Orthorhombic ScZr2Co from first principles

The starting structure is a calculated one from the Alexandria database (agm005729425).

How was it computed?
We optimised the atoms and lattice with plane-wave r2SCAN in our DFT code, keeping the symmetry. We then ran the hybrid HSE06 (our DFT code) on the result. For comparison we relaxed it with PBEsol (our DFT code).

Computing times, on virtual CPUs of a shared AMD EPYC server
Method | k-points | One run
r2SCAN (our DFT code) | 5×4×6 | 70 s on 2 CPUs
r2SCAN (VASP) | 5×4×6 | not given
PBEsol (our DFT code) | 5×4×6 | 95 s on 1 CPU
r2SCAN (our DFT code, second run) | 5×4×6 | 46 s on 2 CPUs
HSE06 (our DFT code) | 5×4×6 | 3.4 min on 12 CPUs
One run is the wall time to compute the 16-atom cell from scratch, at fixed geometry with those k-points, plus any analysis of its bands, orbitals and charges, which differs between methods.

The properties listed below are for a state with no moment on Co. HSE06 tends to make a metal's bands too wide and its moments too large, so a GGA is often nearer to measurement. The density of states is a broadened average over interpolated bands, and can be 20% or more from the value at the Fermi level itself.

Where are the atoms?
The crystal is orthorhombic (Pnma). Its primitive cell in extended XYZ format, in Å:
16
Lattice="6.1989 0 0 0 9.0817 0 0 0 5.7404" pbc="T T T"
Sc 0.198 2.27 0.837
Sc 6.001 6.811 4.903
Sc 2.901 6.811 3.708
Sc 3.298 2.27 2.033
Co 2.401 2.27 5.278
Co 3.798 6.811 0.463
Co 0.698 6.811 2.408
Co 5.501 2.27 3.333
Zr 1.063 0.578 3.907
Zr 5.136 8.504 1.833
Zr 2.037 8.504 1.037
Zr 4.162 0.578 4.703
Zr 4.162 3.963 4.703
Zr 2.037 5.119 1.037
Zr 5.136 5.119 1.833
Zr 1.063 3.963 3.907

What is known of its stability?
At 0 K, PBEsol finds no imaginary vibration at the zone centre.

What does the calculation predict?
Formation energy (eV/atom): r2SCAN gives −0.141, PBEsol gives −0.207
Volume per atom (Å³): r2SCAN gives 20.20, PBEsol gives 19.45
Bulk modulus (GPa): PBEsol gives 98
Density of states within 0.4 eV of E_F (states/eV per atom): r2SCAN gives 1.03, HSE06 gives 0.78, PBEsol gives 1.12
Shear modulus (GPa): PBEsol gives 31
Debye temperature from elasticity (K): PBEsol gives 283

It has no band gap in r2SCAN. It has none in HSE06 either.